Computed properties of Al6P5As (C2)

Al6P5As was built from Ga6P5As (C2; itself made from GaP by substitution) by replacing Ga by Al.

Method
Our DFT code relaxed the cell in HSE06, with our DFT code's soft PAW datasets, plane waves to 420 eV, Gaussian smearing of 0.02 eV, and energies, forces and stresses corrected to twice the k-points along each axis by r2SCAN's change. That geometry also served for G0W0@r2SCAN (VASP). A copy was also relaxed with r2SCAN (our DFT code).

Computing times, on virtual CPUs of a shared AMD EPYC server
Method | k-points | One run
HSE06 (our DFT code) | 3×3×2 | 66 s on 1 CPU
r2SCAN (our DFT code) | 5×5×4 | 83 s on 1 CPU
SCAN+rVV10 (VASP) | 5×5×4 | not given
r2SCAN+D3(BJ)-ATM (our DFT code) | 5×5×4 | 40 s on 1 CPU
DSH (VASP) | 3×3×2 | not given
G0W0@r2SCAN (VASP) | 3×3×2 | not given
One run is the wall time to compute the 12-atom cell from scratch, at fixed geometry with those k-points, plus any analysis of its bands, orbitals and charges, which differs between methods. One run of DSH (VASP) leaves out the run for its permittivity. Semilocal runs correct the energies, forces and stresses of HSE06 (our DFT code) for a coarse k-mesh, and a single run's time leaves them out.

The G0W0@r2SCAN k-mesh misses a band edge, which was reached by a step of 0.33 eV along the r2SCAN bands. The formation energy's elemental references include orthorhombic P. The HSE06 k-mesh is coarse, which can put its gap about 0.05 eV off.

Structure
Monoclinic, C2 (No. 5), with a = 12.318 Å, b = 5.509 Å, c = 7.791 Å, β = 108.4°
P 4c (0.1667, 0.083, 0.331), 4c (0.3326, 0.583, 0.164), 2a (0, 0.584, 0)
Al 4c (0.3296, 0.340, 0.414), 4c (0.1671, 0.832, 0.083), 4c (0.0005, 0.328, 0.755)
As 2b (0, 0.584, 1/2)

Properties
Band gap (eV): HSE06 gives 2.15, G0W0@r2SCAN gives 2.42, r2SCAN gives 1.80
Formation energy (eV/atom): HSE06 gives −0.716, r2SCAN gives −0.727
Volume per atom (Å³): HSE06 gives 20.90, r2SCAN gives 20.92
Bulk modulus (GPa): HSE06 gives 88, r2SCAN gives 88

In HSE06 the gap is indirect.

Stability
At 0 K, PBEsol in our DFT code finds no imaginary vibration at the zone centre.